Monoclinic Ti3Mo3Si5 from first principles

This crystal was built from Ti3Mo3C5 (Cm; itself made from Nb6C5 by substitution) by replacing C by Si.

Method
Quantum ESPRESSO relaxed the cell in PBE, with PseudoDojo 0.4.1 norm-conserving PBE pseudopotentials, cutoffs of 80 Ry for the orbitals and 320 Ry for the density, and Gaussian smearing of 0.1 eV. A copy was also relaxed with the machine-learned potential PET-OMAD-S.

Computing times, on virtual CPUs of a shared server
Method | k-points | One run
PBE (Quantum ESPRESSO) | 6×6×5 | 5.9 min on 8 CPUs
rSCAN (GPAW) | 6×6×5 | not given
PET-OMAD-S | n/a | under 1 s on 1 CPU
One run is the wall time to compute the 11-atom cell from scratch, at fixed geometry with those k-points, plus any analysis of its bands, orbitals and charges, which differs between methods.

An atom moved by 1.3 Å as the cell relaxed, so its bonds may not be those that it was built with. The cell's proportions changed by 53% as it relaxed. The density of states is a broadened average over interpolated bands, and can be 20% or more from the value at the Fermi level itself.

Properties
Formation energy (eV/atom): PBE gives −0.325, PET-OMAD-S gives −0.377
Volume per atom (Å³): PBE gives 15.28, PET-OMAD-S gives 14.85
Bulk modulus (GPa): PET-OMAD-S gives 160
Density of states within 0.4 eV of E_F (states/eV per atom): PBE gives 0.66

It has no band gap in PBE, and the states at the Fermi level are mainly Mo d and Ti d.

Stability
At 0 K, PET-OMAD-S finds no imaginary vibration in a supercell of 44 atoms.

Structure
{"space_group": "Cm (No. 8)", "abc_angstrom": [5.054, 9.098, 7.424], "angles": [90, 100.05, 90], "sites": [["Si", "2a", 0.6131, 0, 0.43], ["Si", "4b", 0.4637, 0.2533, 0.9921], ["Si", "4b", 0.0793, 0.1228, 0.554], ["Ti", "2a", 0.7281, 0, 0.0876], ["Ti", "4b", 0.2977, 0.2056, 0.2936], ["Mo", "2a", 0.1906, 0, 0.8746], ["Mo", "4b", 0.1435, 0.3467, 0.7142]]}